Crystal record: HfZrVO6 (P3m1)

This crystal was modelled from HfZrTiO6 (P3m1; itself made from ZrO2 by substitution) by replacing Ti by V.

How was it computed?
VASP relaxed the cell in PBEsol, with PBE PAW potentials (O, V_sv, Zr_sv, Hf_pv), a 520 eV cutoff, Gaussian smearing of 0.1 eV. A copy was also relaxed with the machine-learned potential CHGNet 0.3.0.

Computing times, on virtual CPUs of a shared server
Method | k-points | One run
PBEsol (VASP) | 10×10×4 | 6.5 min on 2 CPUs
CHGNet 0.3.0 | n/a | under 1 s on 1 CPU
One run is the wall time to compute the 9-atom cell from scratch, at fixed geometry with those k-points, plus any analysis of its bands, orbitals and charges, which differs between methods.

A machine-learned potential finds that this structure, once disturbed, distorts and gains at least 83 meV per atom. PBEsol often misses the gap of magnetic compounds like this one. The density of states is a broadened average over interpolated bands, and can be 20% or more from the value at the Fermi level itself. The spins were started parallel, and another order may lie lower.

What does the calculation predict?
Property | Method and value
Formation energy (eV/atom) | PBEsol gives −3.063
Spin moment per atom (μB) | PBEsol gives 0.11
Volume per atom (Å³) | PBEsol gives 10.02, CHGNet 0.3.0 gives 10.52
Density of states at E_F (states/eV per atom) | PBEsol gives 0.31

It has no band gap in PBEsol, and the states at the Fermi level are mainly V d.

What is known of its stability?
At 0 K, CHGNet 0.3.0 finds it unstable, with imaginary vibration at the zone centre (down to 189i cm⁻¹).

Where are the atoms?
Trigonal, P3m1 (No. 156), with a = 3.507 Å, c = 8.468 Å
O 1a (0, 0, 0.256), 1a (0, 0, 0.731), 1c (2/3, 1/3, 0.599), 1c (2/3, 1/3, 0.082), 1b (1/3, 2/3, 0.901), 1b (1/3, 2/3, 0.431)
V 1b (1/3, 2/3, 0.665)
Zr 1a (0, 0, 0.990)
Hf 1c (2/3, 1/3, 0.344)